Relaxed structures: MgScInS4

In MgScInS4, one Sc atom in 4 was replaced by Cr or Bi. All runs used one cell of 28 atoms, in which the atoms and the lattice relaxed.

MgScInS4 (Imma), relaxed in HSE06:
{"group": "Imma", "cell": {"a": 7.524, "b": 7.564, "c": 10.713}, "sites": [["In", "4e", 0, 0.25, 0.6336], ["Mg", "4c", 0.25, 0.25, 0.25], ["S", "8h", 0, 0.0199, 0.2392], ["S", "8i", 0.2347, 0.25, 0.0062], ["Sc", "4a", 0, 0, 0]]}

MgScInS4 (Imma), relaxed in HISS:
{"group": "Imma", "cell": {"a": 7.488, "b": 7.54, "c": 10.674}, "sites": [["In", "4e", 0, 0.25, 0.6336], ["Mg", "4c", 0.25, 0.25, 0.25], ["S", "8h", 0, 0.019, 0.2397], ["S", "8i", 0.2355, 0.25, 0.0059], ["Sc", "4a", 0, 0, 0]]}

Cr substituting for Sc in MgScInS4 (Imma), 1 in 4, spin-polarized, relaxed in HSE06:
{"group": "P2/m", "cell": {"a": 7.525, "b": 7.471, "c": 10.65, "beta": 90.33}, "sites": [["Cr", "1d", 0.5, 0, 0], ["In", "2m", 0.252, 0, 0.6379], ["In", "2n", 0.2564, 0.5, 0.8691], ["Mg", "4o", 0.2507, 0.2491, 0.2479], ["S", "2m", 0.0208, 0, 0.2388], ["S", "2m", 0.4817, 0, 0.2278], ["S", "2n", 0.0177, 0.5, 0.2577], ["S", "2n", 0.4776, 0.5, 0.261], ["S", "4o", 0.2505, 0.2631, 0.4936], ["S", "4o", 0.2619, 0.2263, 0.0049], ["Sc", "1a", 0, 0, 0], ["Sc", "1f", 0, 0.5, 0.5], ["Sc", "1h", 0.5, 0.5, 0.5]]}

Cr substituting for Sc in MgScInS4 (Imma), 1 in 4, spin-polarized, relaxed in PBEsol:
{"group": "P2/m", "cell": {"a": 7.469, "b": 7.437, "c": 10.604, "beta": 90.38}, "sites": [["Cr", "1d", 0.5, 0, 0], ["In", "2m", 0.2526, 0, 0.638], ["In", "2n", 0.2574, 0.5, 0.8702], ["Mg", "4o", 0.2505, 0.2492, 0.2479], ["S", "2m", 0.0211, 0, 0.238], ["S", "2m", 0.4817, 0, 0.2251], ["S", "2n", 0.0176, 0.5, 0.2581], ["S", "2n", 0.4771, 0.5, 0.2619], ["S", "4o", 0.2505, 0.2634, 0.4933], ["S", "4o", 0.2642, 0.2242, 0.0048], ["Sc", "1a", 0, 0, 0], ["Sc", "1f", 0, 0.5, 0.5], ["Sc", "1h", 0.5, 0.5, 0.5]]}

Cr substituting for Sc in MgScInS4 (Imma), 1 in 4, spin-polarized, relaxed in r2SCAN:
{"group": "P2/m", "cell": {"a": 7.53, "b": 7.485, "c": 10.664, "beta": 90.29}, "sites": [["Cr", "1d", 0.5, 0, 0], ["In", "2m", 0.2519, 0, 0.6376], ["In", "2n", 0.2564, 0.5, 0.8694], ["Mg", "4o", 0.2508, 0.2492, 0.2479], ["S", "2m", 0.0209, 0, 0.2388], ["S", "2m", 0.4819, 0, 0.2279], ["S", "2n", 0.0178, 0.5, 0.2576], ["S", "2n", 0.4778, 0.5, 0.2611], ["S", "4o", 0.2505, 0.2629, 0.4934], ["S", "4o", 0.2619, 0.2265, 0.005], ["Sc", "1a", 0, 0, 0], ["Sc", "1f", 0, 0.5, 0.5], ["Sc", "1h", 0.5, 0.5, 0.5]]}

Cr substituting for Sc in MgScInS4 (Imma), 1 in 4, spin-polarized, relaxed in HISS:
{"group": "P2/m", "cell": {"a": 7.502, "b": 7.438, "c": 10.61, "beta": 90.33}, "sites": [["Cr", "1d", 0.5, 0, 0], ["In", "2m", 0.2519, 0, 0.6378], ["In", "2n", 0.2563, 0.5, 0.869], ["Mg", "4o", 0.2508, 0.2491, 0.2479], ["S", "2m", 0.0199, 0, 0.2393], ["S", "2m", 0.4826, 0, 0.2285], ["S", "2n", 0.0169, 0.5, 0.2573], ["S", "2n", 0.4784, 0.5, 0.2605], ["S", "4o", 0.2505, 0.2624, 0.494], ["S", "4o", 0.2616, 0.2272, 0.0045], ["Sc", "1a", 0, 0, 0], ["Sc", "1f", 0, 0.5, 0.5], ["Sc", "1h", 0.5, 0.5, 0.5]]}

Bi substituting for Sc in MgScInS4 (Imma), 1 in 4, relaxed in HSE06:
{"group": "P2/m", "cell": {"a": 7.643, "b": 7.584, "c": 10.767, "beta": 90.06}, "sites": [["Bi", "1d", 0.5, 0, 0], ["In", "2m", 0.2494, 0, 0.3699], ["In", "2n", 0.2475, 0.5, 0.1363], ["Mg", "4o", 0.2465, 0.2519, 0.7463], ["S", "2m", 0.017, 0, 0.7599], ["S", "2m", 0.4719, 0, 0.744], ["S", "2n", 0.0196, 0.5, 0.7366], ["S", "2n", 0.4811, 0.5, 0.7394], ["S", "4o", 0.2338, 0.2451, 0.9898], ["S", "4o", 0.2492, 0.2686, 0.505], ["Sc", "1a", 0, 0, 0], ["Sc", "1f", 0, 0.5, 0.5], ["Sc", "1h", 0.5, 0.5, 0.5]]}

Bi substituting for Sc in MgScInS4 (Imma), 1 in 4, relaxed in PBEsol:
{"group": "P2/m", "cell": {"a": 7.601, "b": 7.555, "c": 10.714, "beta": 90.01}, "sites": [["Bi", "1d", 0.5, 0, 0], ["In", "2m", 0.2494, 0, 0.37], ["In", "2n", 0.249, 0.5, 0.1361], ["Mg", "4o", 0.2458, 0.2523, 0.746], ["S", "2m", 0.0175, 0, 0.7606], ["S", "2m", 0.4698, 0, 0.7431], ["S", "2n", 0.019, 0.5, 0.7363], ["S", "2n", 0.4797, 0.5, 0.7387], ["S", "4o", 0.2325, 0.2451, 0.9891], ["S", "4o", 0.2492, 0.2697, 0.5045], ["Sc", "1a", 0, 0, 0], ["Sc", "1f", 0, 0.5, 0.5], ["Sc", "1h", 0.5, 0.5, 0.5]]}

Bi substituting for Sc in MgScInS4 (Imma), 1 in 4, relaxed in r2SCAN:
{"group": "P2/m", "cell": {"a": 7.653, "b": 7.596, "c": 10.778, "beta": 90.01}, "sites": [["Bi", "1d", 0.5, 0, 0], ["In", "2m", 0.2494, 0, 0.6299], ["In", "2n", 0.2483, 0.5, 0.8638], ["Mg", "4o", 0.2461, 0.252, 0.2537], ["S", "2m", 0.0168, 0, 0.2402], ["S", "2m", 0.4714, 0, 0.2566], ["S", "2n", 0.0191, 0.5, 0.2632], ["S", "2n", 0.4807, 0.5, 0.2605], ["S", "4o", 0.2336, 0.2454, 0.0104], ["S", "4o", 0.2491, 0.2686, 0.4951], ["Sc", "1a", 0, 0, 0], ["Sc", "1f", 0, 0.5, 0.5], ["Sc", "1h", 0.5, 0.5, 0.5]]}

Bi substituting for Sc in MgScInS4 (Imma), 1 in 4, relaxed in HISS:
{"group": "P2/m", "cell": {"a": 7.616, "b": 7.547, "c": 10.727, "beta": 90.09}, "sites": [["Bi", "1d", 0.5, 0, 0], ["In", "2m", 0.2493, 0, 0.37], ["In", "2n", 0.247, 0.5, 0.1363], ["Mg", "4o", 0.2467, 0.2518, 0.7466], ["S", "2m", 0.0161, 0, 0.7594], ["S", "2m", 0.4734, 0, 0.7441], ["S", "2n", 0.019, 0.5, 0.7371], ["S", "2n", 0.4823, 0.5, 0.7399], ["S", "4o", 0.2344, 0.2455, 0.9905], ["S", "4o", 0.2492, 0.2677, 0.5048], ["Sc", "1a", 0, 0, 0], ["Sc", "1f", 0, 0.5, 0.5], ["Sc", "1h", 0.5, 0.5, 0.5]]}
